Relaxed structures: RhCu7

One point defect at a time was put into RhCu7: Rh-on-Cu antisite (next to 12 Cu); Cu vacancy (next to 10 Cu and 2 Rh); C interstitial. The perfect cell has 32 atoms. Its lattice was held, and the atoms relaxed.

RhCu7 (Fm-3m), relaxed in SOGGA (VASP):
{"group": "Fm-3m", "cell": {"a": 7.186}, "sites": [["Cu", "4b", 0, 0, 0.5], ["Cu", "24d", 0, 0.25, 0.25], ["Rh", "4a", 0, 0, 0]]}

A neutral Rh-on-Cu antisite (next to 12 Cu) in RhCu7 (Fm-3m), 32-atom cell, relaxed in r2SCAN (our DFT code):
{"group": "Pm-3m", "cell": {"a": 7.233}, "sites": [["Cu", "3d", 0, 0, 0.5], ["Cu", "12i", 0, 0.2495, 0.2495], ["Cu", "12j", 0.2472, 0.2472, 0.5], ["Rh", "1a", 0, 0, 0], ["Rh", "1b", 0.5, 0.5, 0.5], ["Rh", "3c", 0, 0.5, 0.5]]}

A neutral Rh-on-Cu antisite (next to 12 Cu) in RhCu7 (Fm-3m), 32-atom cell, relaxed in PBEsol (our DFT code):
{"group": "Pm-3m", "cell": {"a": 7.204}, "sites": [["Cu", "3d", 0, 0, 0.5], ["Cu", "12i", 0, 0.2495, 0.2495], ["Cu", "12j", 0.2473, 0.2473, 0.5], ["Rh", "1a", 0, 0, 0], ["Rh", "1b", 0.5, 0.5, 0.5], ["Rh", "3c", 0, 0.5, 0.5]]}

A neutral Rh-on-Cu antisite (next to 12 Cu) in RhCu7 (Fm-3m), 32-atom cell, relaxed in SOGGA (VASP):
{"group": "Pm-3m", "cell": {"a": 7.186}, "sites": [["Cu", "3d", 0, 0, 0.5], ["Cu", "12i", 0, 0.2496, 0.2496], ["Cu", "12j", 0.2475, 0.2475, 0.5], ["Rh", "1a", 0, 0, 0], ["Rh", "1b", 0.5, 0.5, 0.5], ["Rh", "3c", 0, 0.5, 0.5]]}

A neutral Cu vacancy (next to 10 Cu and 2 Rh) in RhCu7 (Fm-3m), 32-atom cell, relaxed in r2SCAN (our DFT code):
{"group": "Cmmm", "cell": {"a": 10.228, "b": 10.228, "c": 7.233}, "sites": [["Cu", "2a", 0, 0, 0], ["Cu", "2c", 0, 0.5, 0.5], ["Cu", "2d", 0, 0, 0.5], ["Cu", "4e", 0.25, 0.25, 0], ["Cu", "4f", 0.25, 0.25, 0.5], ["Cu", "4g", 0.2459, 0.5, 0], ["Cu", "4j", 0, 0.25, 0.5], ["Cu", "16r", 0.1241, 0.3757, 0.2489], ["Cu", "16r", 0.1257, 0.1253, 0.2493], ["Rh", "4h", 0.2493, 0.5, 0.5], ["Rh", "4i", 0, 0.2535, 0]]}

A neutral Cu vacancy (next to 10 Cu and 2 Rh) in RhCu7 (Fm-3m), 32-atom cell, relaxed in PBEsol (our DFT code):
{"group": "Cmmm", "cell": {"a": 10.188, "b": 10.188, "c": 7.204}, "sites": [["Cu", "2a", 0, 0, 0], ["Cu", "2c", 0, 0.5, 0.5], ["Cu", "2d", 0, 0, 0.5], ["Cu", "4e", 0.25, 0.25, 0], ["Cu", "4f", 0.25, 0.25, 0.5], ["Cu", "4g", 0.2457, 0.5, 0], ["Cu", "4j", 0, 0.2501, 0.5], ["Cu", "16r", 0.124, 0.3758, 0.2487], ["Cu", "16r", 0.1257, 0.1253, 0.2492], ["Rh", "4h", 0.2493, 0.5, 0.5], ["Rh", "4i", 0, 0.2535, 0]]}

A neutral Cu vacancy (next to 10 Cu and 2 Rh) in RhCu7 (Fm-3m), 32-atom cell, relaxed in SOGGA (VASP):
{"group": "Cmmm", "cell": {"a": 10.162, "b": 10.162, "c": 7.186}, "sites": [["Cu", "2a", 0, 0, 0], ["Cu", "2c", 0, 0.5, 0.5], ["Cu", "2d", 0, 0, 0.5], ["Cu", "4e", 0.25, 0.25, 0], ["Cu", "4f", 0.25, 0.25, 0.5], ["Cu", "4g", 0.2457, 0.5, 0], ["Cu", "4j", 0, 0.2501, 0.5], ["Cu", "16r", 0.124, 0.3758, 0.2488], ["Cu", "16r", 0.1257, 0.1253, 0.2491], ["Rh", "4h", 0.2494, 0.5, 0.5], ["Rh", "4i", 0, 0.2537, 0]]}

A neutral C interstitial in RhCu7 (Fm-3m), 32-atom cell, relaxed in r2SCAN (our DFT code):
{"group": "P4mm", "cell": {"a": 7.233, "c": 7.233}, "sites": [["C", "1b", 0.5, 0.5, 0.7527], ["Cu", "1a", 0, 0, 0.4988], ["Cu", "1b", 0.5, 0.5, 0.4861], ["Cu", "2c", 0, 0.5, 0.0034], ["Cu", "4d", 0.2467, 0.2467, 0.0046], ["Cu", "4d", 0.2469, 0.2469, 0.4966], ["Cu", "4e", 0, 0.2466, 0.7489], ["Cu", "4e", 0, 0.2484, 0.2505], ["Cu", "4f", 0.2338, 0.5, 0.7509], ["Cu", "4f", 0.2462, 0.5, 0.2492], ["Rh", "1a", 0, 0, 0.0001], ["Rh", "1b", 0.5, 0.5, 0.01], ["Rh", "2c", 0, 0.5, 0.4965]]}

A neutral C interstitial in RhCu7 (Fm-3m), 32-atom cell, relaxed in PBEsol (our DFT code):
{"group": "P4mm", "cell": {"a": 7.204, "c": 7.204}, "sites": [["C", "1b", 0.5, 0.5, 0.752], ["Cu", "1a", 0, 0, 0.4988], ["Cu", "1b", 0.5, 0.5, 0.4861], ["Cu", "2c", 0, 0.5, 0.0033], ["Cu", "4d", 0.2469, 0.2469, 0.0042], ["Cu", "4d", 0.2473, 0.2473, 0.497], ["Cu", "4e", 0, 0.2467, 0.749], ["Cu", "4e", 0, 0.2485, 0.2505], ["Cu", "4f", 0.2344, 0.5, 0.7508], ["Cu", "4f", 0.2463, 0.5, 0.2492], ["Rh", "1a", 0, 0, 0.0002], ["Rh", "1b", 0.5, 0.5, 0.0098], ["Rh", "2c", 0, 0.5, 0.4967]]}

A neutral C interstitial in RhCu7 (Fm-3m), 32-atom cell, relaxed in SOGGA (VASP):
{"group": "P4mm", "cell": {"a": 7.186, "c": 7.186}, "sites": [["C", "1b", 0.5, 0.5, 0.7518], ["Cu", "1a", 0, 0, 0.4988], ["Cu", "1b", 0.5, 0.5, 0.4859], ["Cu", "2c", 0, 0.5, 0.0034], ["Cu", "4d", 0.247, 0.247, 0.004], ["Cu", "4d", 0.2476, 0.2476, 0.4973], ["Cu", "4e", 0, 0.2467, 0.749], ["Cu", "4e", 0, 0.2485, 0.2506], ["Cu", "4f", 0.2342, 0.5, 0.7509], ["Cu", "4f", 0.2462, 0.5, 0.2492], ["Rh", "1a", 0, 0, 0.0002], ["Rh", "1b", 0.5, 0.5, 0.01], ["Rh", "2c", 0, 0.5, 0.4966]]}
